Computed properties of Nb2Mo2S3Se5 (Cm)

The starting structure is that of MoSe2 (R3m), with 1/2 of the Mo replaced by Nb and 3/8 of the Se replaced by S in one ordered arrangement.

Method
Our DFT code relaxed the cell in r2SCAN+D3(BJ), with our DFT code's soft PAW datasets, plane waves to 500 eV, Gaussian smearing of 0.1 eV. A copy was also relaxed with rVV10 (our DFT code).

Computing times, on virtual CPUs of a shared AMD EPYC server
Method | k-points | One run
r2SCAN+D3(BJ) (our DFT code) | 10×10×10 | 3 min on 6 CPUs
r2SCAN+D3(BJ) (VASP) | 10×10×10 | not given
rVV10 (our DFT code) | 10×10×10 | 2.5 min on 4 CPUs
MS-B86bl (VASP) | 10×10×10 | not given
r2SCAN+rVV10 (our DFT code) | 10×10×10 | 2.1 min on 4 CPUs
HISS (our DFT code) | 10×10×10 | 3.7 min on 16 CPUs
HSE06+D3(BJ) (our DFT code) | 10×10×10 | 3.7 min on 16 CPUs
One run is the wall time to compute the 12-atom cell from scratch, at fixed geometry with those k-points, plus any analysis of its bands, orbitals and charges, which differs between methods.

The formation energy's elemental references include the S8 molecule. The density of states is a broadened average over interpolated bands, and can be 20% or more from the value at the Fermi level itself.

Structure
{"space_group": "Cm (No. 8)", "abc_angstrom": [15.838, 3.332, 11.55], "angles": [90, 127.57, 90], "sites": [["S", "2a", 0.6202, 0, 0.5156], ["S", "2a", 0.6233, 0, 0.0242], ["S", "2a", 0.125, 0, 0.2795], ["Se", "2a", 0.3686, 0, 0.3074], ["Se", "2a", 0.3729, 0, 0.8104], ["Se", "2a", 0.8671, 0, 0.0609], ["Se", "2a", 0.1387, 0, 0.7732], ["Se", "2a", 0.8694, 0, 0.5523], ["Nb", "2a", 0.007, 0, 0.8288], ["Nb", "2a", 0.5054, 0, 0.0963], ["Mo", "2a", 0.0015, 0, 0.3374], ["Mo", "2a", 0.5031, 0, 0.5822]]}

Properties
Formation energy (eV/atom): r2SCAN+D3(BJ) gives −0.985, rVV10 gives −0.838
Volume per atom (Å³): r2SCAN+D3(BJ) gives 20.13, rVV10 gives 20.88
Density of states within 0.4 eV of E_F (states/eV per atom): r2SCAN+D3(BJ) gives 0.33, rVV10 gives 0.41

It has no band gap in r2SCAN+D3(BJ).